Relaxed structures: SbSI

In SbSI, every I atom was replaced by Cl or Br. Each began in the structure of SbSI, and the atoms and the lattice relaxed within its symmetry.

SbSCl (Pnma), relaxed in r2SCAN+D3(BJ) (VASP):
{"group": "Pnma", "cell": {"a": 7.948, "b": 3.871, "c": 9.815}, "sites": [["Cl", "4c", 0.0193, 0.25, 0.6929], ["S", "4c", 0.1717, 0.75, 0.9565], ["Sb", "4c", 0.1202, 0.25, 0.1362]]}

SbSCl (Pnma), relaxed in rev-vdW-DF2 (VASP):
{"group": "Pnma", "cell": {"a": 7.866, "b": 3.883, "c": 9.83}, "sites": [["Cl", "4c", 0.0201, 0.25, 0.6909], ["S", "4c", 0.1753, 0.75, 0.9543], ["Sb", "4c", 0.1261, 0.25, 0.1357]]}

SbSBr (Pnma), relaxed in rev-vdW-DF2 (VASP):
{"group": "Pnma", "cell": {"a": 8.24, "b": 3.953, "c": 9.784}, "sites": [["Br", "4c", 0.0141, 0.25, 0.6747], ["S", "4c", 0.1644, 0.75, 0.9511], ["Sb", "4c", 0.1254, 0.25, 0.1328]]}

SbSBr (Pnma), held on the lattice of SbSI, relaxed in r2SCAN+D3(BJ) (VASP):
{"group": "Pnma", "cell": {"a": 8.644, "b": 4.08, "c": 10.248}, "sites": [["Br", "4c", 0.0224, 0.25, 0.6929], ["S", "4c", 0.1588, 0.75, 0.9638], ["Sb", "4c", 0.1042, 0.25, 0.1313]]}

SbSBr (Pnma), held on the lattice of SbSI, relaxed in rev-vdW-DF2 (VASP):
{"group": "Pnma", "cell": {"a": 8.536, "b": 4.085, "c": 10.207}, "sites": [["Br", "4c", 0.0214, 0.25, 0.6886], ["S", "4c", 0.1623, 0.75, 0.961], ["Sb", "4c", 0.11, 0.25, 0.1315]]}
